Relaxed structures: HfSnO4

One point defect at a time was put into HfSnO4: O vacancy (site 2 of 8); Sn vacancy (site 2 of 2); Hf-on-Sn antisite (site 2 of 2). The perfect cell has 36 atoms. Its lattice was held, and the atoms relaxed.

HfSnO4 (Cm), relaxed in PBEsol:
{"group": "Cm", "cell": {"a": 13.021, "b": 3.971, "c": 6.941, "beta": 106.79}, "sites": [["Hf", "2a", 0.1024, 0, 0.7141], ["Hf", "2a", 0.306, 0.5, 0.7142], ["O", "2a", 0.0612, 0, 0.3816], ["O", "2a", 0.128, 0, 0.0012], ["O", "2a", 0.1442, 0.5, 0.7076], ["O", "2a", 0.2397, 0.5, 0.3533], ["O", "2a", 0.2606, 0, 0.642], ["O", "2a", 0.3557, 0, 0.2931], ["O", "2a", 0.3694, 0.5, 0.9965], ["O", "2a", 0.4399, 0.5, 0.6142], ["Sn", "2a", 0.1939, 0, 0.2899], ["Sn", "2a", 0.3991, 0.5, 0.2922]]}

A neutral O vacancy (site 2 of 8) in HfSnO4 (Cm), 36-atom cell, relaxed in PBEsol:
35
Lattice="-2.0229 -3.9715 6.6395 4.4875 1.9857 6.6567 -6.5104 5.9572 -0.0172" pbc="T T T"
O -2.468 1.994 1.968
O -4.119 3.965 2.376
O 0.031 0.003 2.53
O -2.024 -0.01 4.069
O -2.015 4.009 4.097
O -4.435 1.96 4.316
O -4.428 5.957 4.288
Hf -3.934 0.002 4.744
Hf -0.102 0 4.739
Hf -6.611 2.002 4.71
O 0.435 2 4.709
Hf 2.544 1.989 4.74
O -6.075 3.958 4.699
Hf -3.964 3.967 4.741
Hf -0.098 3.957 4.731
O -3.76 -0.01 6.616
O -0.38 0.004 6.639
O -6.859 1.85 6.601
O 2.805 2.002 6.609
O -3.704 3.965 6.612
O -0.329 4.099 6.626
Sn -6.6 1.971 8.529
Sn -3.934 0.008 8.588
Sn -0.085 0.01 8.559
O 2.013 -0.007 8.598
O -4.513 1.984 8.567
Sn 2.589 1.986 8.575
Sn -3.93 3.963 8.574
Sn -0.079 3.975 8.552
O 0.362 -1.987 8.982
O 0.387 1.994 8.978
O -1.997 0.065 9.181
O -1.989 3.905 9.176
O -4.041 3.945 10.716
O 0.055 0.025 10.943

A neutral Sn vacancy (site 2 of 2) in HfSnO4 (Cm), 36-atom cell, spin-polarized, relaxed in PBEsol:
35
Lattice="-2.0229 -3.9715 6.6395 4.4875 1.9857 6.6567 -6.5104 5.9572 -0.0172" pbc="T T T"
O -2.472 2.03 1.672
O -4.117 3.994 2.327
O 0.16 0.396 2.609
O -2.014 3.897 4.062
O -4.428 1.991 4.25
O -2.089 -0.078 4.268
O -4.284 5.966 4.262
O 0.458 1.937 4.639
O -6.05 4 4.633
Hf -3.983 -0.019 4.691
Hf -0.214 -0.037 4.66
Hf -6.615 2.001 4.732
Hf -3.964 3.971 4.715
Hf -0.092 3.978 4.741
Hf 2.568 1.947 4.792
O -3.829 -0.013 6.648
O -0.41 0.058 6.593
O -6.817 2.102 6.649
O -0.37 3.791 6.647
O -3.694 3.9 6.588
O 2.694 1.254 6.663
O 2.048 0.081 8.295
Sn -0.055 0.115 8.474
Sn -3.888 4.036 8.549
Sn -3.907 0.026 8.612
Sn -6.522 2.044 8.568
O -4.443 2.035 8.626
Sn -0.051 3.92 8.573
O 0.468 -1.862 9.05
O -1.957 -0.02 9.185
O 0.124 1.982 9.187
O -1.987 4.039 9.179
O -4.043 4.085 10.741
O 0.052 -0.034 11.126
O -1.682 1.989 11.424

A neutral Hf-on-Sn antisite (site 2 of 2) in HfSnO4 (Cm), 36-atom cell, relaxed in PBEsol:
36
Lattice="-2.0229 -3.9715 6.6395 4.4875 1.9857 6.6567 -6.5104 5.9572 -0.0172" pbc="T T T"
O -2.479 1.972 1.938
O -4.115 3.971 2.339
O 0.026 0.005 2.52
O -2.021 0.002 4.125
O -2.032 3.958 4.076
O -4.422 1.986 4.257
O -4.4 5.958 4.255
Hf -3.964 0.001 4.729
Hf -6.626 1.983 4.731
O 0.449 1.984 4.703
Hf 2.538 1.984 4.734
O -6.069 3.975 4.682
Hf -3.977 3.973 4.737
Hf -0.118 3.974 4.744
Hf -0.123 0 4.753
O -3.747 -0.012 6.613
O -6.865 1.988 6.641
O 2.857 1.991 6.615
O -3.719 3.978 6.613
O -0.333 0.011 6.662
O -0.354 3.959 6.654
Sn -3.944 -0.009 8.576
Sn -0.092 0.006 8.584
O 2.015 0.013 8.593
Sn -6.582 1.984 8.561
O -4.49 1.985 8.586
Hf 2.613 1.986 8.565
Sn -3.938 3.98 8.575
Sn -0.095 3.967 8.577
O 0.379 -1.986 8.986
O 0.391 1.987 9.006
O -2.011 -0.014 9.172
O -2.007 3.98 9.175
O -4.049 3.984 10.708
O 0.067 0 10.898
O -1.588 1.984 11.34
